Relaxed structures: SrCu2Sn2

A uniaxial stress strained SrCu2Sn2 along [001]. Positive strain is tensile. The atoms and the rest of the lattice relaxed, so that the only stress is the imposed one.

SrCu2Sn2 (C2/m), relaxed in r2SCAN (our DFT code):
{"group": "C2/m", "cell": {"a": 11.267, "b": 4.319, "c": 4.834, "beta": 108.13}, "sites": [["Cu", "4i", 0.2416, 0.5, 0.1391], ["Sn", "4i", 0.1463, 0.5, 0.5737], ["Sr", "2a", 0, 0, 0]]}

SrCu2Sn2 (C2/m), relaxed in PBEsol (our DFT code):
{"group": "C2/m", "cell": {"a": 11.118, "b": 4.279, "c": 4.813, "beta": 108.28}, "sites": [["Cu", "4i", 0.241, 0.5, 0.1381], ["Sn", "4i", 0.1454, 0.5, 0.5716], ["Sr", "2a", 0, 0, 0]]}

SrCu2Sn2 (C2/m), relaxed in BLYP (VASP):
{"group": "C2/m", "cell": {"a": 11.688, "b": 4.479, "c": 4.952, "beta": 108.57}, "sites": [["Cu", "4i", 0.2431, 0.5, 0.1423], ["Sn", "4i", 0.1438, 0.5, 0.5722], ["Sr", "2a", 0, 0, 0]]}

SrCu2Sn2 (C2/m), relaxed in r2SCAN+D3(BJ) (our DFT code):
{"group": "C2/m", "cell": {"a": 11.147, "b": 4.292, "c": 4.808, "beta": 108.24}, "sites": [["Cu", "4i", 0.2416, 0.5, 0.1397], ["Sn", "4i", 0.1452, 0.5, 0.573], ["Sr", "2a", 0, 0, 0]]}

SrCu2Sn2 (C2/m), relaxed in HSE06 (our DFT code):
{"group": "C2/m", "cell": {"a": 11.24, "b": 4.32, "c": 4.9, "beta": 107.95}, "sites": [["Cu", "4i", 0.2382, 0.5, 0.1364], ["Sn", "4i", 0.1466, 0.5, 0.5728], ["Sr", "2a", 0, 0, 0]]}

SrCu2Sn2 (C2/m), -1% uniaxial strain along [001], relaxed in r2SCAN (our DFT code):
{"group": "C2/m", "cell": {"a": 11.299, "b": 4.332, "c": 4.787, "beta": 108.07}, "sites": [["Cu", "4i", 0.2424, 0.5, 0.1414], ["Sn", "4i", 0.145, 0.5, 0.5742], ["Sr", "2a", 0, 0, 0]]}

SrCu2Sn2 (C2/m), -1% uniaxial strain along [001], relaxed in PBEsol (our DFT code):
{"group": "C2/m", "cell": {"a": 11.155, "b": 4.292, "c": 4.765, "beta": 108.22}, "sites": [["Cu", "4i", 0.242, 0.5, 0.1403], ["Sn", "4i", 0.1443, 0.5, 0.5719], ["Sr", "2a", 0, 0, 0]]}

SrCu2Sn2 (C2/m), -1% uniaxial strain along [001], relaxed in r2SCAN+D3(BJ) (our DFT code):
{"group": "C2/m", "cell": {"a": 11.187, "b": 4.305, "c": 4.76, "beta": 108.19}, "sites": [["Cu", "4i", 0.2425, 0.5, 0.1421], ["Sn", "4i", 0.1439, 0.5, 0.5735], ["Sr", "2a", 0, 0, 0]]}

SrCu2Sn2 (C2/m), -1% uniaxial strain along [001], relaxed in HSE06 (our DFT code):
{"group": "C2/m", "cell": {"a": 11.242, "b": 4.338, "c": 4.853, "beta": 107.88}, "sites": [["Cu", "4i", 0.2391, 0.5, 0.1379], ["Sn", "4i", 0.1458, 0.5, 0.5733], ["Sr", "2a", 0, 0, 0]]}

SrCu2Sn2 (C2/m), +1% uniaxial strain along [001], relaxed in r2SCAN (our DFT code):
{"group": "C2/m", "cell": {"a": 11.243, "b": 4.307, "c": 4.883, "beta": 108.27}, "sites": [["Cu", "4i", 0.2409, 0.5, 0.1374], ["Sn", "4i", 0.1474, 0.5, 0.5734], ["Sr", "2a", 0, 0, 0]]}

SrCu2Sn2 (C2/m), +1% uniaxial strain along [001], relaxed in PBEsol (our DFT code):
{"group": "C2/m", "cell": {"a": 11.093, "b": 4.266, "c": 4.861, "beta": 108.41}, "sites": [["Cu", "4i", 0.2403, 0.5, 0.1365], ["Sn", "4i", 0.1463, 0.5, 0.5714], ["Sr", "2a", 0, 0, 0]]}

SrCu2Sn2 (C2/m), +1% uniaxial strain along [001], relaxed in r2SCAN+D3(BJ) (our DFT code):
{"group": "C2/m", "cell": {"a": 11.121, "b": 4.28, "c": 4.856, "beta": 108.37}, "sites": [["Cu", "4i", 0.2409, 0.5, 0.138], ["Sn", "4i", 0.1462, 0.5, 0.5727], ["Sr", "2a", 0, 0, 0]]}

SrCu2Sn2 (C2/m), +1% uniaxial strain along [001], relaxed in HSE06 (our DFT code):
{"group": "C2/m", "cell": {"a": 11.232, "b": 4.31, "c": 4.951, "beta": 108.16}, "sites": [["Cu", "4i", 0.238, 0.5, 0.1356], ["Sn", "4i", 0.1471, 0.5, 0.5725], ["Sr", "2a", 0, 0, 0]]}

SrCu2Sn2 (C2/m), +2% uniaxial strain along [001], relaxed in r2SCAN (our DFT code):
{"group": "C2/m", "cell": {"a": 11.23, "b": 4.297, "c": 4.932, "beta": 108.49}, "sites": [["Cu", "4i", 0.2406, 0.5, 0.1364], ["Sn", "4i", 0.1481, 0.5, 0.5731], ["Sr", "2a", 0, 0, 0]]}

SrCu2Sn2 (C2/m), +2% uniaxial strain along [001], relaxed in PBEsol (our DFT code):
{"group": "C2/m", "cell": {"a": 11.08, "b": 4.254, "c": 4.909, "beta": 108.6}, "sites": [["Cu", "4i", 0.2399, 0.5, 0.1355], ["Sn", "4i", 0.147, 0.5, 0.5713], ["Sr", "2a", 0, 0, 0]]}

SrCu2Sn2 (C2/m), +2% uniaxial strain along [001], relaxed in BLYP (VASP):
{"group": "C2/m", "cell": {"a": 11.64, "b": 4.452, "c": 5.052, "beta": 108.92}, "sites": [["Cu", "4i", 0.2421, 0.5, 0.1384], ["Sn", "4i", 0.1459, 0.5, 0.5705], ["Sr", "2a", 0, 0, 0]]}

SrCu2Sn2 (C2/m), +2% uniaxial strain along [001], relaxed in r2SCAN+D3(BJ) (our DFT code):
{"group": "C2/m", "cell": {"a": 11.107, "b": 4.27, "c": 4.904, "beta": 108.59}, "sites": [["Cu", "4i", 0.2405, 0.5, 0.137], ["Sn", "4i", 0.1469, 0.5, 0.5725], ["Sr", "2a", 0, 0, 0]]}

SrCu2Sn2 (C2/m), +2% uniaxial strain along [001], relaxed in HSE06 (our DFT code):
{"group": "C2/m", "cell": {"a": 11.227, "b": 4.303, "c": 5.0, "beta": 108.45}, "sites": [["Cu", "4i", 0.2381, 0.5, 0.1352], ["Sn", "4i", 0.1475, 0.5, 0.5721], ["Sr", "2a", 0, 0, 0]]}

SrCu2Sn2 (C2/m), +2% uniaxial strain along [001], other dimensions held, relaxed in r2SCAN (our DFT code):
{"group": "C2/m", "cell": {"a": 11.29, "b": 4.318, "c": 4.932, "beta": 108.46}, "sites": [["Cu", "4i", 0.2408, 0.5, 0.1364], ["Sn", "4i", 0.1486, 0.5, 0.5735], ["Sr", "2a", 0, 0, 0]]}

SrCu2Sn2 (C2/m), +2% uniaxial strain along [001], other dimensions held, relaxed in PBEsol (our DFT code):
{"group": "C2/m", "cell": {"a": 11.14, "b": 4.279, "c": 4.909, "beta": 108.62}, "sites": [["Cu", "4i", 0.2402, 0.5, 0.1357], ["Sn", "4i", 0.1474, 0.5, 0.5716], ["Sr", "2a", 0, 0, 0]]}

SrCu2Sn2 (C2/m), +2% uniaxial strain along [001], other dimensions held, relaxed in r2SCAN+D3(BJ) (our DFT code):
{"group": "C2/m", "cell": {"a": 11.17, "b": 4.292, "c": 4.904, "beta": 108.59}, "sites": [["Cu", "4i", 0.2408, 0.5, 0.1371], ["Sn", "4i", 0.1473, 0.5, 0.5728], ["Sr", "2a", 0, 0, 0]]}

SrCu2Sn2 (C2/m), +2% uniaxial strain along [001], other dimensions held, relaxed in HSE06 (our DFT code):
{"group": "C2/m", "cell": {"a": 11.26, "b": 4.32, "c": 5.0, "beta": 108.27}, "sites": [["Cu", "4i", 0.2381, 0.5, 0.1351], ["Sn", "4i", 0.1478, 0.5, 0.5727], ["Sr", "2a", 0, 0, 0]]}
